Tetragonal TiWAgCu2 from first principles

The starting structure is that of Ti2Cu3 (I4/mmm), with 1/2 of the Ti replaced by W and 1/3 of the Cu replaced by Ag in one ordered arrangement.

Structure relaxed by r2SCAN in the program VASP. Relaxed separately: PBEsol (Quantum ESPRESSO) and the machine-learned potential PET-OMat-S.

Computing times, on virtual CPUs of a shared AMD EPYC server
Method | k-points | One run
r2SCAN (VASP) | 13×13×13 | not given
PBEsol (Quantum ESPRESSO) | 13×13×13 | 3.8 min on 8 CPUs
PET-OMat-S | n/a | under 1 s on 1 CPU
One run is the wall time to compute the 5-atom cell from scratch, at fixed geometry with those k-points, plus any analysis of its bands, orbitals and charges, which differs between methods.

The density of states is a broadened average over interpolated bands, and can be 20% or more from the value at the Fermi level itself.

The crystal is tetragonal (I4mm). Its primitive cell in extended XYZ format, in Å:
5
Lattice="0 -2.73 0 -2.73 0 0 1.365 -1.365 -9.7115" pbc="T T T"
Ti 0 -2.73 -7.782
Cu -1.365 -1.365 -5.923
Cu -1.365 -1.365 -9.648
Ag 0 -2.73 -3.994
W -1.365 -1.365 -1.786

Property | r2SCAN | PBEsol | PET-OMat-S
Formation energy (eV/atom) | 0.253 | 0.201 | 0.223
Volume per atom (Å³) | 14.48 | 14.12 | 14.74
Bulk modulus (GPa) | n/a | n/a | 144
Density of states at E_F (states/eV per atom) | 0.83 | 0.86 | n/a

It has no band gap in r2SCAN, and the states at the Fermi level are mainly Ti d and W d. The force field EAM has no result, as it relaxes the parent to another structure.

At 0 K, PET-OMat-S finds no imaginary vibration in a supercell of 80 atoms. In r2SCAN it is unstable against its elements.